Relaxed structures: Zn2SeTe

In Zn2SeTe, every Zn atom was replaced by Cd or Hg. Each began in the structure of Zn2SeTe, and the atoms and the lattice relaxed within its symmetry.

Zn2SeTe (P3m1), relaxed in LDA (Quantum ESPRESSO):
{"group": "P3m1", "cell": {"a": 4.084, "c": 6.72}, "sites": [["Se", "1b", "1/3", "2/3", 0.3761], ["Te", "1c", "2/3", "1/3", 0.8717], ["Zn", "1b", "1/3", "2/3", 0.0176], ["Zn", "1c", "2/3", "1/3", 0.4846]]}

Hg2SeTe (P3m1), relaxed in LDA (Quantum ESPRESSO):
{"group": "P3m1", "cell": {"a": 4.426, "c": 7.258}, "sites": [["Hg", "1b", "1/3", "2/3", 0.0157], ["Hg", "1c", "2/3", "1/3", 0.4855], ["Se", "1b", "1/3", "2/3", 0.3773], ["Te", "1c", "2/3", "1/3", 0.8714]]}
